Relaxed structures from a DFT study of B on O's site in Ga2O3 (R-3c)

They can include metastable forms and reference structures, such as a clean host or a free molecule. Learned potentials proposed many of the starting structures, and made any amorphous part.

A periodic cell (BGa32O47, charge +4, atomic moments summing to 0.7 μB), relaxed in r2SCAN:
80
Lattice="-4.9855 -8.6352 0 -9.971 0 0 -4.9855 -2.8784 -8.9624" pbc="T T T"
Ga -15.031 -8.702 -8.676
Ga -9.93 -8.663 -8.679
Ga -12.5 -4.272 -8.675
Ga -7.528 -4.363 -8.511
O -11.512 -5.728 -7.856
B -17.473 -10.102 -7.799
O -14.028 -10.089 -7.822
O -8.904 -10.111 -7.777
O -16.789 -8.9 -7.825
O -11.68 -8.812 -7.843
O -14.259 -7.107 -7.845
O -9.218 -7.103 -7.822
O -6.518 -5.815 -7.773
O -14.187 -4.413 -7.771
O -9.288 -4.433 -7.785
O -6.76 -2.754 -7.811
O -11.807 -2.675 -7.769
Ga -12.479 -7.215 -7.162
Ga -5.056 -2.884 -7.058
Ga -10.029 -2.846 -6.954
Ga -7.509 -7.282 -6.948
Ga -12.473 -10.107 -6.422
Ga -14.983 -5.787 -6.407
Ga -9.978 -5.753 -6.425
O -10.664 -10.242 -5.576
O -13.237 -8.537 -5.635
O -10.962 -7.219 -5.645
O -13.227 -5.896 -5.625
O -8.248 -5.931 -5.575
O -5.682 -4.16 -5.575
O -8.465 -2.899 -5.575
O -15.713 -10.233 -5.514
O -8.232 -8.549 -5.523
O -15.926 -7.237 -5.539
O -10.774 -4.215 -5.54
Ga -17.517 -10.224 -4.99
Ga -14.925 -8.661 -4.75
Ga -9.996 -8.602 -4.784
Ga -7.493 -4.356 -4.78
Ga -12.435 -4.463 -4.667
Ga -12.471 -7.248 -4.421
Ga -7.486 -7.188 -4.141
Ga -9.915 -2.906 -4.146
Ga -5.112 -2.927 -4.102
O -4.091 -1.413 -3.486
O -6.552 -8.718 -3.366
O -6.733 -5.627 -3.356
O -3.987 -4.299 -3.388
O -11.739 -2.943 -3.387
O -11.554 -8.596 -3.289
O -9.234 -7.389 -3.338
O -14.072 -7.303 -3.251
O -11.756 -5.76 -3.269
O -8.997 -4.348 -3.338
O -6.784 -3.03 -3.329
O -9.242 -1.303 -3.331
Ga -9.934 -5.774 -2.526
Ga -5.037 -5.737 -2.528
Ga -7.52 -1.491 -2.506
Ga -2.497 -1.442 -2.285
Ga -15.021 -8.707 -1.901
Ga -9.938 -8.639 -1.896
Ga -12.503 -4.26 -1.86
Ga -7.509 -4.333 -1.897
Ga -12.505 -7.204 -1.761
O -13.256 -8.789 -1.134
O -8.252 -8.783 -1.061
O -10.748 -7.088 -1.15
O -5.741 -7.105 -1.112
O -8.489 -5.782 -1.103
O -13.477 -5.734 -1.15
O -10.773 -4.474 -1.118
O -5.754 -4.462 -1.121
O -8.263 -2.754 -1.084
O -5.968 -1.429 -1.139
O -3.29 -2.744 -1.046
O -10.974 -1.475 -1.023
Ga -7.489 -7.192 -0.274
Ga -9.987 -2.936 -0.255
Ga -5.048 -2.89 -0.26

A periodic cell (BGa76O113, charge -1), relaxed in r2SCAN:
190
Lattice="7.4783 10.0743 4.4812 12.4638 -1.4392 -4.4812 -4.9855 11.5135 -4.4812" pbc="T T T"
O 8.413 11.574 -7.977
O 8.262 8.561 -7.756
O 5.733 10.227 -7.845
Ga 7.453 10.232 -6.965
Ga 7.476 7.221 -6.402
Ga 4.912 11.535 -6.44
Ga 10.058 11.562 -6.423
O 9.216 4.42 -5.595
O 6.492 5.748 -5.6
O 11.494 5.755 -5.604
O 4.193 7.034 -5.597
O 9.213 6.99 -5.584
O 6.583 8.683 -5.595
O 11.836 8.738 -5.586
O 1.726 8.753 -5.61
O 3.964 10.07 -5.605
B 9.072 10.075 -5.6
O 1.721 11.389 -5.604
O 11.836 11.414 -5.614
O 6.581 11.464 -5.608
O 4.195 13.108 -5.607
O 9.214 13.162 -5.617
O 6.495 14.399 -5.604
O 11.498 14.402 -5.597
O 9.217 15.732 -5.609
Ga 7.478 4.314 -4.774
Ga 12.468 4.332 -4.777
Ga -0.004 8.64 -4.776
Ga 4.915 8.607 -4.763
Ga 10.058 8.588 -4.771
Ga 7.477 12.926 -4.804
Ga 2.479 12.957 -4.771
Ga 12.501 12.976 -4.767
Ga 9.981 17.279 -4.778
Ga 12.433 1.48 -4.228
Ga 4.983 5.74 -4.188
Ga 9.956 5.746 -4.18
Ga 7.455 9.915 -4.234
Ga -2.488 10.091 -4.17
Ga 2.49 10.083 -4.195
Ga 12.491 10.092 -4.189
Ga 4.992 14.385 -4.192
Ga 9.97 14.39 -4.197
Ga 12.476 18.72 -4.171
O -1.655 11.644 -3.455
O 8.438 -0.004 -3.364
O 10.696 1.339 -3.398
O 8.227 3.001 -3.358
O 13.213 3.035 -3.377
O 5.958 4.306 -3.357
O 10.949 4.327 -3.36
O 3.244 5.618 -3.363
O 13.222 5.645 -3.361
O 0.766 7.32 -3.362
O 10.735 7.323 -3.37
O -1.504 8.64 -3.353
O 3.46 8.632 -3.36
O 13.468 8.642 -3.351
O 0.774 9.935 -3.373
O 5.737 9.918 -3.357
O 3.266 11.644 -3.371
O 8.263 11.588 -3.45
O 10.961 12.949 -3.369
O 1 12.952 -3.365
O 5.975 12.952 -3.355
O 3.261 14.266 -3.355
O 8.233 14.251 -3.363
O 13.233 14.269 -3.356
O 5.743 15.956 -3.359
O 10.728 15.956 -3.367
O 15.715 15.976 -3.357
O 8.454 17.265 -3.362
O 13.449 17.269 -3.368
O 10.73 18.578 -3.361
O 8.225 5.602 -3.345
O 5.714 7.291 -3.325
O 10.812 9.947 -3.264
O 13.246 11.655 -3.347
O -1.732 14.269 -3.346
O 8.417 8.574 -3.222
Ga 5.003 11.5 -2.551
Ga 9.976 11.5 -2.552
Ga 4.975 2.873 -2.533
Ga 9.969 2.889 -2.535
Ga 14.944 2.897 -2.538
Ga -2.492 7.2 -2.523
Ga 2.503 7.184 -2.529
Ga 7.45 7.154 -2.491
Ga 12.471 7.211 -2.529
Ga 0.023 11.5 -2.53
Ga 14.97 11.513 -2.531
Ga 2.499 15.828 -2.523
Ga 7.476 15.82 -2.537
Ga 12.464 15.833 -2.532
Ga 9.952 20.139 -2.535
Ga 2.498 4.322 -1.957
Ga 0.034 8.615 -1.951
Ga 7.48 12.947 -1.972
Ga 17.45 12.948 -1.953
Ga 9.956 17.259 -1.956
Ga 4.971 0.005 -1.94
Ga 7.477 4.302 -1.942
Ga 12.463 4.325 -1.946
Ga 4.991 8.625 -1.938
Ga 9.947 8.629 -1.935
Ga 14.958 8.637 -1.946
Ga 12.466 12.944 -1.945
Ga 2.513 12.958 -1.946
Ga 0.009 17.274 -1.933
Ga 4.988 17.276 -1.934
O 1.517 2.898 -1.161
O 4.215 1.586 -1.131
O 6.488 2.879 -1.116
O -0.751 4.205 -1.139
O 4.226 4.19 -1.113
O 9.214 4.19 -1.115
O 1.741 5.887 -1.123
O 6.725 5.865 -1.096
O 11.708 5.888 -1.119
O 16.703 5.893 -1.116
O 4.01 7.186 -1.11
O 8.997 7.176 -1.075
O 13.98 7.201 -1.113
O 1.767 8.493 -1.12
O 6.698 8.485 -1.069
O 11.698 8.488 -1.104
O 16.694 8.505 -1.117
O 4.241 10.2 -1.122
O 9.215 10.208 -1.107
O 14.198 10.201 -1.116
O 1.568 11.515 -1.121
O 6.514 11.504 -1.137
O 11.487 11.523 -1.101
O 16.463 11.511 -1.127
O 4.248 12.821 -1.125
O 9.211 12.815 -1.147
O 14.201 12.822 -1.115
O 1.771 14.536 -1.115
O 6.726 14.517 -1.126
O 11.703 14.509 -1.125
O 4.02 15.838 -1.11
O 8.984 15.822 -1.127
O 1.747 17.147 -1.111
O 6.724 17.138 -1.115
O 4.228 18.845 -1.095
O 6.498 20.136 -1.138
Ga 2.465 1.446 -0.3
Ga 4.986 5.749 -0.281
Ga 9.977 5.748 -0.279
Ga 2.507 10.071 -0.293
Ga 7.479 10.062 -0.298
Ga 12.457 10.069 -0.299
Ga 17.452 10.078 -0.303
Ga 4.994 14.391 -0.3
Ga 9.964 14.382 -0.307
Ga 2.497 18.718 -0.271
Ga 4.986 2.872 0.299
Ga 2.497 7.199 0.299
Ga 7.484 7.191 0.32
Ga 12.459 7.193 0.299
Ga 4.993 11.513 0.284
Ga 9.973 11.51 0.286
Ga 14.945 11.513 0.294
Ga 2.509 15.843 0.303
Ga 7.476 15.833 0.292
O 5.744 4.441 1.13
O 3.475 5.759 1.124
O 8.461 5.752 1.144
O 5.746 7.059 1.141
O 10.728 7.059 1.14
O 3.261 8.764 1.124
O 8.235 8.763 1.133
O 13.213 8.763 1.119
O 5.967 10.075 1.12
O 10.95 10.072 1.121
O 3.265 11.384 1.126
O 8.236 11.382 1.109
O 13.214 11.38 1.123
O 5.746 13.088 1.105
O 10.724 13.085 1.106
O 3.482 14.394 1.12
O 8.456 14.394 1.1
O 5.742 15.708 1.12
Ga 7.485 12.953 1.924
Ga 4.994 8.638 1.954
Ga 9.97 8.637 1.955
Ga 7.478 10.084 2.536
O 9.213 9.94 3.349
O 6.695 11.66 3.311
O 6.51 8.645 3.378

A periodic cell (BGa76O113, charge +1), relaxed in r2SCAN:
190
Lattice="7.4783 10.0743 4.4812 12.4638 -1.4392 -4.4812 -4.9855 11.5135 -4.4812" pbc="T T T"
O 8.527 11.436 -8.095
O 5.733 10.209 -7.871
O 8.287 8.571 -7.81
Ga 7.442 10.109 -7.108
Ga 7.495 7.208 -6.421
Ga 5.01 11.521 -6.434
O 6.845 11.371 -5.665
O 9.225 4.472 -5.599
O 6.511 5.774 -5.597
O 11.487 5.782 -5.601
O 4.248 7.087 -5.606
O 9.217 7.092 -5.59
O 1.75 8.78 -5.595
O 6.792 8.815 -5.61
O 11.694 8.792 -5.616
O 4.039 10.087 -5.605
O 1.757 11.385 -5.603
O 4.251 13.074 -5.599
O 11.48 14.344 -5.607
O 6.495 14.402 -5.598
O 9.215 15.686 -5.585
Ga 9.794 11.17 -5.528
O 11.76 11.345 -5.451
O 9.214 13.103 -5.431
Ga 7.499 4.333 -4.768
Ga 12.457 4.336 -4.777
Ga 0.005 8.65 -4.775
Ga 5.007 8.65 -4.779
Ga 9.913 8.712 -4.76
Ga 2.499 12.954 -4.776
Ga 9.968 17.256 -4.779
Ga 7.455 12.993 -4.737
Ga 12.489 12.956 -4.733
Ga 12.467 1.464 -4.251
Ga 4.996 5.771 -4.189
Ga 9.983 5.784 -4.18
Ga -2.49 10.069 -4.25
Ga 2.481 10.082 -4.176
Ga 4.975 14.397 -4.182
Ga 12.455 18.698 -4.209
Ga 7.492 10.042 -4.127
Ga 12.511 10.077 -4.123
Ga 9.962 14.394 -4.127
O -1.747 11.741 -3.566
O 8.482 0.004 -3.367
O 10.762 1.301 -3.363
O 8.252 3.008 -3.354
O 5.978 4.332 -3.36
O 10.965 4.321 -3.367
O 8.246 5.623 -3.35
O 13.222 5.61 -3.357
O 3.254 5.652 -3.361
O 5.75 7.339 -3.37
O 10.733 7.349 -3.359
O 0.75 7.352 -3.363
O 3.478 8.647 -3.36
O 13.461 8.614 -3.352
O -1.518 8.667 -3.37
O 0.732 9.982 -3.362
O 5.748 9.955 -3.372
O 3.242 11.649 -3.363
O 5.968 12.94 -3.375
O -1.863 14.128 -3.448
O 3.237 14.25 -3.361
O 13.235 14.28 -3.351
O 5.736 15.956 -3.351
O 10.742 15.965 -3.354
O 15.72 15.991 -3.364
O 8.465 17.274 -3.354
O 13.468 17.296 -3.355
O 10.736 18.579 -3.361
O 13.238 2.959 -3.344
O 8.451 8.619 -3.284
O 8.261 11.628 -3.339
O 13.26 11.659 -3.307
O 0.936 12.953 -3.346
O 10.968 12.959 -3.311
O 8.216 14.277 -3.3
O 10.812 9.956 -3.224
B -2.558 12.865 -2.973
Ga 5.016 2.882 -2.577
Ga 14.945 2.773 -2.469
Ga 9.987 2.881 -2.538
Ga -2.48 7.223 -2.529
Ga 2.482 7.224 -2.531
Ga 7.474 7.171 -2.509
Ga 12.462 7.184 -2.531
Ga -0.042 11.544 -2.487
Ga 4.977 11.511 -2.532
Ga 10.001 11.518 -2.454
Ga 14.987 11.514 -2.523
Ga 2.475 15.816 -2.531
Ga 7.471 15.85 -2.516
Ga 12.48 15.847 -2.529
Ga 10.004 20.152 -2.535
Ga 5.029 -0.041 -1.982
Ga 2.509 4.375 -1.984
Ga 7.49 4.307 -1.94
Ga 12.481 4.313 -1.944
Ga 4.978 8.618 -1.943
Ga 9.986 8.619 -1.917
Ga 14.96 8.626 -1.946
Ga -0.001 8.666 -1.944
Ga 2.489 12.941 -1.936
Ga 7.477 12.968 -1.922
Ga 12.495 12.965 -1.922
Ga 17.451 12.981 -1.947
Ga -0.027 17.238 -1.947
Ga 4.976 17.26 -1.943
Ga 9.979 17.283 -1.942
O 4.276 1.564 -1.209
O 1.495 2.928 -1.218
O 6.501 2.868 -1.124
O -0.75 4.205 -1.133
O 4.218 4.161 -1.11
O 9.22 4.179 -1.115
O 1.726 5.894 -1.122
O 6.714 5.868 -1.114
O 11.712 5.876 -1.12
O 16.69 5.868 -1.12
O 4 7.176 -1.114
O 8.993 7.179 -1.101
O 13.984 7.184 -1.121
O 1.735 8.505 -1.12
O 6.704 8.49 -1.115
O 11.724 8.49 -1.091
O 16.7 8.494 -1.131
O 4.237 10.197 -1.127
O 9.224 10.198 -1.093
O 14.222 10.199 -1.118
O 1.531 11.505 -1.108
O 6.503 11.512 -1.124
O 11.508 11.54 -1.074
O 16.485 11.527 -1.121
O 4.236 12.823 -1.126
O 9.216 12.831 -1.103
O 14.226 12.839 -1.1
O 1.745 14.514 -1.109
O 6.713 14.53 -1.106
O 11.722 14.539 -1.109
O 3.998 15.831 -1.114
O 8.998 15.853 -1.115
O 1.717 17.127 -1.118
O 6.719 17.152 -1.118
O 4.215 18.836 -1.127
O 6.495 20.143 -1.147
Ga 2.484 1.431 -0.801
Ga 4.974 5.729 -0.283
Ga 9.975 5.744 -0.29
Ga 2.503 10.061 -0.297
Ga 7.476 10.059 -0.314
Ga 12.484 10.073 -0.305
Ga 17.448 10.076 -0.316
Ga 4.98 14.399 -0.293
Ga 9.976 14.411 -0.305
Ga 2.483 18.693 -0.304
Ga 4.96 2.849 0.271
Ga 2.497 7.16 0.307
Ga 7.465 7.171 0.297
Ga 12.476 7.189 0.292
Ga 4.981 11.513 0.286
Ga 9.979 11.519 0.29
Ga 14.976 11.518 0.295
Ga 2.506 15.841 0.301
Ga 7.474 15.855 0.296
O 5.714 4.404 1.123
O 3.449 5.688 1.132
O 8.447 5.74 1.129
O 5.726 7.034 1.123
O 10.732 7.045 1.118
O 3.248 8.742 1.114
O 8.214 8.746 1.091
O 13.245 8.758 1.12
O 5.953 10.059 1.106
O 10.957 10.071 1.116
O 3.26 11.375 1.124
O 8.236 11.391 1.112
O 13.246 11.375 1.107
O 5.731 13.09 1.109
O 10.735 13.091 1.123
O 3.485 14.405 1.128
O 8.462 14.419 1.095
O 5.742 15.722 1.126
Ga 4.972 8.607 1.931
Ga 9.963 8.608 1.883
Ga 7.464 12.978 1.887
Ga 7.423 10.061 2.482
O 9.187 9.893 3.241
O 6.716 11.651 3.329
O 6.497 8.623 3.358

A periodic cell (BGa76O113, charge +3), relaxed in r2SCAN:
190
Lattice="7.4783 10.0743 4.4812 12.4638 -1.4392 -4.4812 -4.9855 11.5135 -4.4812" pbc="T T T"
O 5.744 10.205 -7.869
O 8.278 8.578 -7.813
O 8.581 11.497 -7.843
Ga 7.427 10.082 -7.06
Ga 7.485 7.197 -6.433
Ga 4.996 11.515 -6.437
O 9.221 4.478 -5.612
O 6.495 5.762 -5.61
O 11.48 5.788 -5.61
O 4.229 7.065 -5.612
O 9.214 7.095 -5.607
O 1.731 8.79 -5.609
O 6.79 8.805 -5.595
O 11.708 8.791 -5.61
O 4.032 10.074 -5.612
O 6.803 11.348 -5.628
O 1.779 11.389 -5.604
O 4.257 13.075 -5.601
O 6.501 14.4 -5.608
O 11.461 14.354 -5.619
O 9.203 15.659 -5.588
O 11.694 11.378 -5.528
O 9.223 13.001 -5.53
Ga 9.789 11.158 -5.381
Ga 7.494 4.327 -4.783
Ga 12.449 4.338 -4.781
Ga 4.973 8.628 -4.789
Ga 9.979 8.623 -4.767
Ga -0.014 8.656 -4.781
Ga 2.512 12.962 -4.774
Ga 7.452 12.983 -4.775
Ga 12.483 12.963 -4.769
Ga 9.959 17.254 -4.79
Ga 12.507 1.439 -4.235
Ga 4.994 5.757 -4.197
Ga 9.981 5.759 -4.195
Ga -2.501 10.121 -4.244
Ga 2.477 10.083 -4.182
Ga 12.528 10.079 -4.15
Ga 4.981 14.397 -4.19
Ga 9.968 14.401 -4.157
Ga 12.449 18.7 -4.212
Ga 7.394 10.04 -4.111
O 8.483 0.003 -3.37
O 10.782 1.292 -3.357
O 8.255 3.009 -3.365
O 13.243 2.963 -3.357
O 5.978 4.324 -3.372
O 10.967 4.315 -3.375
O 3.248 5.617 -3.365
O 8.245 5.63 -3.37
O 13.223 5.613 -3.357
O 5.747 7.337 -3.388
O 10.733 7.348 -3.364
O 0.747 7.356 -3.373
O 3.466 8.638 -3.37
O 13.456 8.624 -3.352
O -1.527 8.692 -3.374
O 8.471 8.651 -3.376
O 5.7 9.949 -3.351
O 0.726 9.992 -3.368
O 8.291 11.59 -3.421
O 3.235 11.651 -3.358
O -1.799 11.751 -3.363
O 5.981 12.928 -3.374
B -2.489 12.951 -3.413
O 0.939 12.958 -3.363
O 10.953 12.951 -3.358
O -1.808 14.148 -3.398
O 3.242 14.256 -3.368
O 13.216 14.274 -3.36
O 5.736 15.96 -3.365
O 10.733 15.962 -3.361
O 15.713 15.991 -3.373
O 8.459 17.272 -3.375
O 13.461 17.297 -3.353
O 10.725 18.582 -3.372
O 10.764 9.977 -3.343
O 13.243 11.661 -3.339
O 8.225 14.248 -3.344
Ga 5.054 2.875 -2.566
Ga -2.479 7.229 -2.553
Ga 14.941 2.806 -2.489
Ga 9.992 2.869 -2.546
Ga 2.476 7.223 -2.54
Ga 7.48 7.181 -2.543
Ga 12.475 7.188 -2.535
Ga 4.96 11.518 -2.526
Ga 9.995 11.531 -2.517
Ga 14.985 11.518 -2.54
Ga -0.014 11.555 -2.487
Ga 2.467 15.826 -2.548
Ga 7.469 15.845 -2.545
Ga 12.468 15.848 -2.54
Ga 9.999 20.151 -2.545
Ga 7.501 4.314 -1.95
Ga 12.467 4.322 -1.955
Ga 14.972 8.628 -1.951
Ga 0.005 8.663 -1.96
Ga 17.445 12.984 -1.95
Ga -0.029 17.246 -1.96
Ga 9.964 17.294 -1.96
Ga 5.06 -0.042 -1.945
Ga 2.502 4.407 -1.947
Ga 4.964 8.612 -1.948
Ga 9.984 8.617 -1.94
Ga 2.497 12.958 -1.946
Ga 7.454 12.981 -1.942
Ga 12.501 12.972 -1.945
Ga 4.973 17.261 -1.948
Ga 2.49 1.451 -1.78
O 4.261 1.532 -1.176
O 1.52 2.931 -1.172
O 6.708 8.484 -1.151
O 6.504 2.866 -1.138
O -0.748 4.202 -1.136
O 4.221 4.157 -1.126
O 9.225 4.183 -1.126
O 1.714 5.916 -1.125
O 6.719 5.872 -1.13
O 11.706 5.897 -1.133
O 16.679 5.869 -1.13
O 3.995 7.169 -1.129
O 8.986 7.195 -1.131
O 13.974 7.197 -1.123
O 1.736 8.518 -1.128
O 11.702 8.537 -1.092
O 16.716 8.503 -1.139
O 4.246 10.202 -1.119
O 9.195 10.2 -1.144
O 14.236 10.203 -1.132
O 1.518 11.525 -1.108
O 6.543 11.512 -1.112
O 11.509 11.508 -1.13
O 16.493 11.526 -1.127
O 4.245 12.823 -1.131
O 9.219 12.846 -1.148
O 14.222 12.831 -1.116
O 1.738 14.517 -1.121
O 6.715 14.538 -1.124
O 11.694 14.5 -1.091
O 3.991 15.835 -1.124
O 8.979 15.862 -1.139
O 1.712 17.126 -1.129
O 6.712 17.162 -1.13
O 4.21 18.852 -1.134
O 6.477 20.177 -1.125
Ga 4.982 5.729 -0.296
Ga 9.969 5.752 -0.302
Ga 7.454 10.023 -0.321
Ga 2.506 10.067 -0.301
Ga 12.524 10.081 -0.307
Ga 17.463 10.085 -0.308
Ga 4.981 14.408 -0.301
Ga 9.943 14.445 -0.314
Ga 2.479 18.682 -0.306
Ga 9.973 11.515 0.095
Ga 4.954 2.841 0.247
Ga 2.497 7.172 0.3
Ga 7.46 7.168 0.279
Ga 12.464 7.192 0.287
Ga 4.984 11.521 0.289
Ga 14.988 11.519 0.282
Ga 2.498 15.838 0.29
Ga 7.467 15.868 0.278
O 5.707 4.406 1.108
O 3.45 5.697 1.116
O 8.449 5.75 1.116
O 5.725 7.045 1.106
O 10.723 7.063 1.107
O 3.251 8.751 1.108
O 8.204 8.766 1.079
O 13.209 8.777 1.12
O 5.986 10.081 1.111
O 3.259 11.38 1.114
O 13.239 11.363 1.09
O 5.743 13.089 1.105
O 3.485 14.405 1.117
O 8.475 14.423 1.081
O 5.743 15.722 1.115
O 10.853 10.155 1.205
O 8.36 11.439 1.216
O 10.706 12.952 1.217
Ga 4.971 8.608 1.927
Ga 9.933 8.588 1.908
Ga 7.452 13.022 1.914
Ga 7.401 10.041 2.528
O 9.168 9.941 3.304
O 6.486 8.605 3.359
O 6.752 11.648 3.367

A periodic cell (BGa76O113, charge -2, atomic moments summing to 0.7 μB), relaxed in r2SCAN:
190
Lattice="7.4783 10.0743 4.4812 12.4638 -1.4392 -4.4812 -4.9855 11.5135 -4.4812" pbc="T T T"
O 8.405 11.58 -8.003
O 8.211 8.472 -7.874
O 5.748 10.224 -7.847
Ga 7.507 10.186 -6.976
Ga 7.469 7.219 -6.424
Ga 4.93 11.53 -6.441
Ga 10.026 11.547 -6.36
O 9.216 4.402 -5.593
O 6.488 5.74 -5.604
O 11.494 5.749 -5.612
O 4.189 7.035 -5.592
O 9.203 6.958 -5.605
O 6.579 8.656 -5.606
O 11.843 8.737 -5.594
O 1.725 8.756 -5.611
O 3.964 10.07 -5.606
B 9.013 10.075 -5.603
O 1.718 11.39 -5.607
O 11.841 11.412 -5.613
O 6.578 11.491 -5.603
O 4.188 13.109 -5.615
O 9.202 13.192 -5.602
O 6.488 14.407 -5.603
O 11.495 14.407 -5.592
O 9.215 15.749 -5.614
Ga 7.476 4.312 -4.779
Ga 12.464 4.332 -4.777
Ga -0.007 8.644 -4.779
Ga 4.933 8.613 -4.765
Ga 10.026 8.601 -4.848
Ga 7.47 12.929 -4.785
Ga 2.477 12.957 -4.774
Ga 12.492 12.976 -4.767
Ga 9.978 17.288 -4.777
Ga 12.428 1.482 -4.228
Ga 4.984 5.743 -4.192
Ga 9.951 5.752 -4.188
Ga 7.51 9.96 -4.229
Ga -2.504 10.084 -4.166
Ga 2.492 10.082 -4.197
Ga 12.472 10.089 -4.19
Ga 4.983 14.39 -4.197
Ga 9.957 14.401 -4.191
Ga 12.483 18.719 -4.169
O -1.651 11.633 -3.477
O 8.441 -0.006 -3.364
O 10.688 1.346 -3.408
O 8.222 2.999 -3.359
O 13.208 3.04 -3.378
O 5.954 4.305 -3.357
O 10.943 4.332 -3.363
O 3.246 5.62 -3.36
O 13.217 5.649 -3.366
O 0.768 7.32 -3.364
O 10.732 7.332 -3.396
O -1.506 8.633 -3.359
O 3.464 8.634 -3.362
O 13.465 8.642 -3.355
O 0.775 9.934 -3.377
O 5.753 9.921 -3.359
O 3.266 11.644 -3.374
O 0.997 12.95 -3.367
O 10.954 12.955 -3.367
O 3.251 14.268 -3.359
O 8.226 14.286 -3.358
O 13.227 14.262 -3.357
O 15.71 15.941 -3.364
O 5.737 15.963 -3.362
O 10.72 15.961 -3.364
O 13.426 17.245 -3.383
O 8.452 17.277 -3.361
O 10.731 18.581 -3.362
O 8.221 5.598 -3.347
O 5.708 7.286 -3.317
O 8.21 11.679 -3.332
O 13.239 11.651 -3.346
O 5.951 12.976 -3.343
O -1.735 14.263 -3.327
O 8.408 8.566 -3.201
O 10.813 9.957 -3.248
Ga 5.009 11.502 -2.556
Ga 9.959 11.505 -2.56
Ga 4.974 2.873 -2.529
Ga 9.966 2.89 -2.535
Ga 14.939 2.891 -2.534
Ga -2.501 7.189 -2.533
Ga 2.504 7.187 -2.53
Ga 7.446 7.152 -2.492
Ga 12.458 7.215 -2.541
Ga 0.01 11.5 -2.535
Ga 14.961 11.508 -2.531
Ga 2.492 15.827 -2.526
Ga 7.472 15.834 -2.535
Ga 12.457 15.828 -2.531
Ga 9.952 20.142 -2.536
Ga 2.497 4.322 -1.954
Ga 0.032 8.612 -1.956
Ga 9.94 8.631 -1.962
Ga 17.447 12.938 -1.954
Ga 7.483 12.952 -1.954
Ga 9.957 17.263 -1.954
Ga 4.965 0.006 -1.941
Ga 7.472 4.301 -1.946
Ga 12.46 4.326 -1.946
Ga 4.994 8.63 -1.941
Ga 14.954 8.636 -1.947
Ga 12.461 12.942 -1.946
Ga 2.508 12.954 -1.949
Ga 0.002 17.275 -1.933
Ga 4.988 17.27 -1.944
O 1.518 2.9 -1.164
O 4.21 1.589 -1.13
O 6.484 2.881 -1.116
O -0.753 4.205 -1.14
O 4.223 4.192 -1.108
O 9.208 4.194 -1.118
O 1.739 5.889 -1.122
O 6.721 5.863 -1.099
O 11.704 5.891 -1.128
O 16.694 5.893 -1.121
O 4.008 7.189 -1.11
O 8.996 7.174 -1.075
O 13.975 7.204 -1.118
O 1.766 8.492 -1.122
O 6.69 8.484 -1.059
O 11.692 8.488 -1.111
O 16.686 8.504 -1.115
O 4.234 10.199 -1.126
O 9.213 10.211 -1.103
O 14.193 10.199 -1.116
O 1.567 11.513 -1.123
O 6.496 11.511 -1.115
O 11.486 11.529 -1.095
O 16.457 11.503 -1.127
O 4.238 12.821 -1.123
O 9.218 12.831 -1.117
O 14.198 12.819 -1.116
O 1.765 14.533 -1.116
O 6.724 14.522 -1.12
O 11.701 14.51 -1.125
O 4.018 15.83 -1.118
O 8.984 15.83 -1.12
O 1.744 17.143 -1.119
O 6.724 17.139 -1.117
O 4.235 18.83 -1.126
O 6.498 20.133 -1.148
Ga 2.46 1.444 -0.279
Ga 4.982 5.751 -0.28
Ga 9.975 5.753 -0.284
Ga 2.502 10.072 -0.295
Ga 7.477 10.065 -0.3
Ga 12.449 10.069 -0.303
Ga 17.453 10.071 -0.3
Ga 4.99 14.389 -0.301
Ga 9.966 14.39 -0.299
Ga 2.5 18.714 -0.289
Ga 4.975 2.869 0.306
Ga 2.494 7.199 0.299
Ga 7.482 7.192 0.316
Ga 12.457 7.199 0.29
Ga 4.99 11.512 0.283
Ga 9.97 11.516 0.284
Ga 14.943 11.51 0.294
Ga 2.504 15.83 0.299
Ga 7.474 15.834 0.292
O 5.736 4.438 1.129
O 8.454 5.747 1.137
O 3.469 5.757 1.125
O 5.741 7.055 1.137
O 10.73 7.06 1.129
O 3.259 8.763 1.123
O 8.231 8.764 1.128
O 13.213 8.767 1.116
O 5.962 10.074 1.119
O 10.948 10.074 1.119
O 3.262 11.382 1.126
O 8.233 11.383 1.11
O 13.213 11.381 1.124
O 5.743 13.088 1.108
O 10.727 13.087 1.114
O 3.478 14.383 1.117
O 8.453 14.401 1.107
O 5.74 15.703 1.118
Ga 7.486 12.953 1.925
Ga 4.992 8.637 1.954
Ga 9.966 8.633 1.952
Ga 7.476 10.082 2.536
O 9.213 9.938 3.341
O 6.688 11.659 3.3
O 6.493 8.638 3.354
